Relaxed structures: GaInP2

Biaxial strain was applied to GaInP2 in the (001) plane. Positive strain is tensile. The atoms and the rest of the lattice relaxed, so that the only stress is the imposed one.

GaInP2 (P-4m2), +0.8% biaxial strain in the (001) plane, relaxed in PBEsol (VASP):
{"group": "P-4m2", "cell": {"a": 4.02, "c": 5.645}, "sites": [["Ga", "1c", 0.5, 0.5, 0.5], ["In", "1a", 0, 0, 0], ["P", "2g", 0, 0.5, 0.2712]]}

GaInP2 (P-4m2), +1.6% biaxial strain in the (001) plane, relaxed in PBEsol (VASP):
{"group": "P-4m2", "cell": {"a": 4.052, "c": 5.598}, "sites": [["Ga", "1c", 0.5, 0.5, 0.5], ["In", "1a", 0, 0, 0], ["P", "2g", 0, 0.5, 0.2712]]}
